Hexagonal LiAuTe from first principles

The starting structure is that of NaAuTe (P6_3/mmc), with Na replaced by Li.

The geometry is from PBEsol (Quantum ESPRESSO, 40 Ry cutoff) under symmetry constraints. Single-point runs followed with the hybrid HSEsol (VASP). Values from r2SCAN+SOC (our DFT code) and the machine-learned potential PET-MAD-S 1.6 follow a separate relaxation.

Computing times, on virtual CPUs of a shared Intel Xeon (Granite Rapids) server
Method | k-points | One run
PBEsol (Quantum ESPRESSO) | 7×7×4 | 4.2 min on 1 CPU
r2SCAN+SOC (our DFT code) | 7×7×4 | not given
HSEsol (VASP) | 4×4×2 | not given
PET-MAD-S 1.6 | n/a | under 1 s on 1 CPU
One run is the wall time to compute the 6-atom cell from scratch, at fixed geometry with those k-points, plus any analysis of its bands, orbitals and charges, which differs between methods.

A machine-learned potential finds that this structure, once disturbed, distorts and gains at least 79 meV per atom.

data_LiAuTe
_symmetry_space_group_name_H-M 'P63/mmc'
_symmetry_Int_Tables_number 194
_cell_length_a 4.621
_cell_length_b 4.621
_cell_length_c 7.391
_cell_angle_alpha 90
_cell_angle_beta 90
_cell_angle_gamma 120
loop_
_atom_site_label
_atom_site_fract_x
_atom_site_fract_y
_atom_site_fract_z
Li1 0 0 0
Te1 0.6667 0.3333 0.25
Au1 0.3333 0.6667 0.25

Band gap (eV): PBEsol gives 0.00, HSEsol gives 0.25, r2SCAN+SOC gives 0.00
Formation energy (eV/atom): PBEsol gives −0.397, PET-MAD-S 1.6 gives −0.497
Volume per atom (Å³): PBEsol gives 22.78, r2SCAN+SOC gives 23.84, PET-MAD-S 1.6 gives 23.97
Highest TO phonon at Γ (cm⁻¹): PBEsol gives 204, PET-MAD-S 1.6 gives 201

It has no band gap in PBEsol. BLYP in our DFT code disagrees on the highest TO phonon at Γ, giving 94 cm⁻¹. Local-orbital PBE+D3(BJ) in the program SIESTA disagrees on the highest TO phonon at Γ, giving 280 cm⁻¹.

At 0 K, PBEsol finds it unstable, with imaginary vibration at the zone centre (down to 70i cm⁻¹).